Relaxed structures: HfAu2Zn

In HfAu2Zn, every Au atom was replaced by Rh, Ag or Ir. Each began in the structure of HfAu2Zn, and the atoms and the lattice relaxed within its symmetry.

HfAu2Zn (Fm-3m), relaxed in rVV10 (VASP):
{"group": "Fm-3m", "cell": {"a": 6.648}, "sites": [["Au", "8c", 0.25, 0.25, 0.25], ["Hf", "4a", 0, 0, 0], ["Zn", "4b", 0, 0, 0.5]]}

HfAu2Zn (Fm-3m), relaxed in MS0 (VASP):
{"group": "Fm-3m", "cell": {"a": 6.48}, "sites": [["Au", "8c", 0.25, 0.25, 0.25], ["Hf", "4a", 0, 0, 0], ["Zn", "4b", 0, 0, 0.5]]}

HfAu2Zn (Fm-3m), relaxed in SCAN (GPAW):
{"group": "Fm-3m", "cell": {"a": 6.498}, "sites": [["Au", "8c", 0.25, 0.25, 0.25], ["Hf", "4a", 0, 0, 0], ["Zn", "4b", 0, 0, 0.5]]}

HfAu2Zn (Fm-3m), relaxed in HSE06 (our DFT code):
{"group": "Fm-3m", "cell": {"a": 6.56}, "sites": [["Au", "8c", 0.25, 0.25, 0.25], ["Hf", "4a", 0, 0, 0], ["Zn", "4b", 0, 0, 0.5]]}

HfAu2Zn (Fm-3m), relaxed in HISS (our DFT code):
{"group": "Fm-3m", "cell": {"a": 6.545}, "sites": [["Au", "8c", 0.25, 0.25, 0.25], ["Hf", "4a", 0, 0, 0], ["Zn", "4b", 0, 0, 0.5]]}

HfRh2Zn (Fm-3m), relaxed in rVV10 (VASP):
{"group": "Fm-3m", "cell": {"a": 6.323}, "sites": [["Hf", "4a", 0, 0, 0], ["Rh", "8c", 0.25, 0.25, 0.25], ["Zn", "4b", 0, 0, 0.5]]}

HfRh2Zn (Fm-3m), relaxed in MS0 (VASP):
{"group": "Fm-3m", "cell": {"a": 6.19}, "sites": [["Hf", "4a", 0, 0, 0], ["Rh", "8c", 0.25, 0.25, 0.25], ["Zn", "4b", 0, 0, 0.5]]}

HfRh2Zn (Fm-3m), relaxed in SCAN (GPAW):
{"group": "Fm-3m", "cell": {"a": 6.208}, "sites": [["Hf", "4a", 0, 0, 0], ["Rh", "8c", 0.25, 0.25, 0.25], ["Zn", "4b", 0, 0, 0.5]]}

HfRh2Zn (Fm-3m), relaxed in HISS (our DFT code):
{"group": "Fm-3m", "cell": {"a": 6.212}, "sites": [["Hf", "4a", 0, 0, 0], ["Rh", "8c", 0.25, 0.25, 0.25], ["Zn", "4b", 0, 0, 0.5]]}

HfRh2Zn (Fm-3m), relaxed in LDA (SIESTA):
{"group": "Fm-3m", "cell": {"a": 6.145}, "sites": [["Hf", "4a", 0, 0, 0], ["Rh", "8c", 0.25, 0.25, 0.25], ["Zn", "4b", 0, 0, 0.5]]}

HfAg2Zn (Fm-3m), relaxed in PBEsol (our DFT code):
{"group": "Fm-3m", "cell": {"a": 6.472}, "sites": [["Ag", "8c", 0.25, 0.25, 0.25], ["Hf", "4a", 0, 0, 0], ["Zn", "4b", 0, 0, 0.5]]}

HfAg2Zn (Fm-3m), relaxed in rVV10 (VASP):
{"group": "Fm-3m", "cell": {"a": 6.612}, "sites": [["Ag", "8c", 0.25, 0.25, 0.25], ["Hf", "4a", 0, 0, 0], ["Zn", "4b", 0, 0, 0.5]]}

HfAg2Zn (Fm-3m), relaxed in MS0 (VASP):
{"group": "Fm-3m", "cell": {"a": 6.477}, "sites": [["Ag", "8c", 0.25, 0.25, 0.25], ["Hf", "4a", 0, 0, 0], ["Zn", "4b", 0, 0, 0.5]]}

HfAg2Zn (Fm-3m), relaxed in SCAN (GPAW):
{"group": "Fm-3m", "cell": {"a": 6.475}, "sites": [["Ag", "8c", 0.25, 0.25, 0.25], ["Hf", "4a", 0, 0, 0], ["Zn", "4b", 0, 0, 0.5]]}

HfAg2Zn (Fm-3m), relaxed in HSE06 (our DFT code):
{"group": "Fm-3m", "cell": {"a": 6.556}, "sites": [["Ag", "8c", 0.25, 0.25, 0.25], ["Hf", "4a", 0, 0, 0], ["Zn", "4b", 0, 0, 0.5]]}

HfAg2Zn (Fm-3m), relaxed in HISS (our DFT code):
{"group": "Fm-3m", "cell": {"a": 6.543}, "sites": [["Ag", "8c", 0.25, 0.25, 0.25], ["Hf", "4a", 0, 0, 0], ["Zn", "4b", 0, 0, 0.5]]}

HfAg2Zn (Fm-3m), relaxed in LDA (SIESTA):
{"group": "Fm-3m", "cell": {"a": 6.378}, "sites": [["Ag", "8c", 0.25, 0.25, 0.25], ["Hf", "4a", 0, 0, 0], ["Zn", "4b", 0, 0, 0.5]]}

HfIr2Zn (Fm-3m), relaxed in rVV10 (VASP):
{"group": "Fm-3m", "cell": {"a": 6.373}, "sites": [["Hf", "4a", 0, 0, 0], ["Ir", "8c", 0.25, 0.25, 0.25], ["Zn", "4b", 0, 0, 0.5]]}

HfIr2Zn (Fm-3m), relaxed in MS0 (VASP):
{"group": "Fm-3m", "cell": {"a": 6.214}, "sites": [["Hf", "4a", 0, 0, 0], ["Ir", "8c", 0.25, 0.25, 0.25], ["Zn", "4b", 0, 0, 0.5]]}

HfIr2Zn (Fm-3m), relaxed in SCAN (GPAW):
{"group": "Fm-3m", "cell": {"a": 6.22}, "sites": [["Hf", "4a", 0, 0, 0], ["Ir", "8c", 0.25, 0.25, 0.25], ["Zn", "4b", 0, 0, 0.5]]}

HfIr2Zn (Fm-3m), relaxed in HISS (our DFT code):
{"group": "Fm-3m", "cell": {"a": 6.245}, "sites": [["Hf", "4a", 0, 0, 0], ["Ir", "8c", 0.25, 0.25, 0.25], ["Zn", "4b", 0, 0, 0.5]]}

HfIr2Zn (Fm-3m), relaxed in LDA (SIESTA):
{"group": "Fm-3m", "cell": {"a": 6.187}, "sites": [["Hf", "4a", 0, 0, 0], ["Ir", "8c", 0.25, 0.25, 0.25], ["Zn", "4b", 0, 0, 0.5]]}

HfRh2Zn (Fm-3m), held on the lattice of HfAu2Zn, relaxed in r2SCAN (our DFT code):
{"group": "Fm-3m", "cell": {"a": 6.538}, "sites": [["Hf", "4a", 0, 0, 0], ["Rh", "8c", 0.25, 0.25, 0.25], ["Zn", "4b", 0, 0, 0.5]]}

HfRh2Zn (Fm-3m), held on the lattice of HfAu2Zn, relaxed in PBEsol (our DFT code):
{"group": "Fm-3m", "cell": {"a": 6.498}, "sites": [["Hf", "4a", 0, 0, 0], ["Rh", "8c", 0.25, 0.25, 0.25], ["Zn", "4b", 0, 0, 0.5]]}

HfRh2Zn (Fm-3m), held on the lattice of HfAu2Zn, relaxed in rVV10 (VASP):
{"group": "Fm-3m", "cell": {"a": 6.648}, "sites": [["Hf", "4a", 0, 0, 0], ["Rh", "8c", 0.25, 0.25, 0.25], ["Zn", "4b", 0, 0, 0.5]]}

HfRh2Zn (Fm-3m), held on the lattice of HfAu2Zn, relaxed in MS0 (VASP):
{"group": "Fm-3m", "cell": {"a": 6.48}, "sites": [["Hf", "4a", 0, 0, 0], ["Rh", "8c", 0.25, 0.25, 0.25], ["Zn", "4b", 0, 0, 0.5]]}

HfRh2Zn (Fm-3m), held on the lattice of HfAu2Zn, relaxed in SCAN (GPAW):
{"group": "Fm-3m", "cell": {"a": 6.498}, "sites": [["Hf", "4a", 0, 0, 0], ["Rh", "8c", 0.25, 0.25, 0.25], ["Zn", "4b", 0, 0, 0.5]]}

HfRh2Zn (Fm-3m), held on the lattice of HfAu2Zn, relaxed in HSE06 (our DFT code):
{"group": "Fm-3m", "cell": {"a": 6.56}, "sites": [["Hf", "4a", 0, 0, 0], ["Rh", "8c", 0.25, 0.25, 0.25], ["Zn", "4b", 0, 0, 0.5]]}

HfRh2Zn (Fm-3m), held on the lattice of HfAu2Zn, relaxed in HISS (our DFT code):
{"group": "Fm-3m", "cell": {"a": 6.545}, "sites": [["Hf", "4a", 0, 0, 0], ["Rh", "8c", 0.25, 0.25, 0.25], ["Zn", "4b", 0, 0, 0.5]]}

HfRh2Zn (Fm-3m), held on the lattice of HfAu2Zn, relaxed in LDA (SIESTA):
{"group": "Fm-3m", "cell": {"a": 6.413}, "sites": [["Hf", "4a", 0, 0, 0], ["Rh", "8c", 0.25, 0.25, 0.25], ["Zn", "4b", 0, 0, 0.5]]}
